Relaxed structures: SrCu3

The amount of Ag in SrCu3 was varied, by putting it in place of one Cu atom (site 1 of 2) in cells of 32, 16 and 8 atoms. In each cell the atoms and the lattice relaxed.

SrCu3 (R-3m), relaxed in PBEsol (VASP):
{"group": "R-3m", "cell": {"a": 4.156, "c": 15.512}, "sites": [["Cu", "3b", 0, 0, 0.5], ["Cu", "6c", 0, 0, 0.1906], ["Sr", "3a", 0, 0, 0]]}

SrCu3 (R-3m), relaxed in mBEEF (VASP):
{"group": "R-3m", "cell": {"a": 4.178, "c": 15.722}, "sites": [["Cu", "3b", 0, 0, 0.5], ["Cu", "6c", 0, 0, 0.1896], ["Sr", "3a", 0, 0, 0]]}

Ag substituting for Cu (site 1 of 2) in SrCu3 (R-3m), 4.17% Ag, relaxed in r2SCAN (VASP):
{"group": "R-3m", "cell": {"a": 8.413, "c": 31.418}, "sites": [["Ag", "3a", 0, 0, 0], ["Cu", "3b", 0, 0, 0.5], ["Cu", "6c", 0, 0, 0.1547], ["Cu", "6c", 0, 0, 0.3451], ["Cu", "9d", 0, 0.5, 0.5], ["Cu", "9e", 0, 0.5, 0], ["Cu", "18h", 0, 0.5, 0.8446], ["Cu", "18h", 0.011, 0.5055, 0.3458], ["Sr", "6c", 0, 0, 0.2492], ["Sr", "18h", 0.0015, 0.5008, 0.25]]}

Ag substituting for Cu (site 1 of 2) in SrCu3 (R-3m), 4.17% Ag, relaxed in PBEsol (VASP):
{"group": "R-3m", "cell": {"a": 8.372, "c": 30.896}, "sites": [["Ag", "3a", 0, 0, 0], ["Cu", "3b", 0, 0, 0.5], ["Cu", "6c", 0, 0, 0.1544], ["Cu", "6c", 0, 0, 0.3456], ["Cu", "9d", 0, 0.5, 0.5], ["Cu", "9e", 0, 0.5, 0], ["Cu", "18h", 0.0001, 0.5, 0.845], ["Cu", "18h", 0.0103, 0.5052, 0.346], ["Sr", "6c", 0, 0, 0.2494], ["Sr", "18h", 0.0014, 0.5007, 0.25]]}

Ag substituting for Cu (site 1 of 2) in SrCu3 (R-3m), 8.33% Ag, relaxed in r2SCAN (VASP):
{"group": "R-3m", "cell": {"a": 8.46, "c": 15.729}, "sites": [["Ag", "3a", 0, 0, 0], ["Cu", "6c", 0, 0, 0.3089], ["Cu", "9e", 0, 0.5, 0], ["Cu", "18h", 0.0109, 0.5055, 0.3093], ["Sr", "3b", 0, 0, 0.5], ["Sr", "9d", 0, 0.5, 0.5]]}

Ag substituting for Cu (site 1 of 2) in SrCu3 (R-3m), 8.33% Ag, relaxed in PBEsol (VASP):
{"group": "R-3m", "cell": {"a": 8.424, "c": 15.459}, "sites": [["Ag", "3a", 0, 0, 0], ["Cu", "6c", 0, 0, 0.3085], ["Cu", "9e", 0, 0.5, 0], ["Cu", "18h", 0.0104, 0.5052, 0.3087], ["Sr", "3b", 0, 0, 0.5], ["Sr", "9d", 0, 0.5, 0.5]]}

Ag substituting for Cu (site 1 of 2) in SrCu3 (R-3m), 16.7% Ag, relaxed in r2SCAN (VASP):
8
Lattice="-4.2945 0 0 2.1472 -3.7191 0 2.1472 -1.2397 10.4407" pbc="T T T"
Cu 0 -2.479 2.183
Ag -2.147 -1.24 2.61
Cu 2.147 -3.719 3.037
Sr 0 -2.479 5.244
Cu -2.147 -1.24 7.487
Cu 2.147 -3.719 7.83
Cu 0 -2.479 8.174
Sr -2.147 -1.24 10.417

Ag substituting for Cu (site 1 of 2) in SrCu3 (R-3m), 16.7% Ag, relaxed in PBEsol (VASP):
8
Lattice="-4.2729 0 0 2.1365 -3.7004 0 2.1365 -1.2335 10.2505" pbc="T T T"
Cu 0 -2.467 2.137
Ag -2.136 -1.233 2.563
Cu 2.136 -3.7 2.988
Sr 0 -2.467 5.145
Cu -2.136 -1.233 7.339
Cu 2.136 -3.7 7.688
Cu 0 -2.467 8.037
Sr -2.136 -1.233 10.231

Ag substituting for Cu (site 1 of 2) in SrCu3 (R-3m), 16.7% Ag, relaxed in mBEEF (VASP):
8
Lattice="-4.2885 0 0 2.1443 -3.714 0 2.1443 -1.238 10.5474" pbc="T T T"
Cu 0 -2.476 2.179
Ag -2.144 -1.238 2.637
Cu 2.144 -3.714 3.095
Sr 0 -2.476 5.287
Cu -2.144 -1.238 7.578
Cu 2.144 -3.714 7.911
Cu 0 -2.476 8.243
Sr -2.144 -1.238 10.534
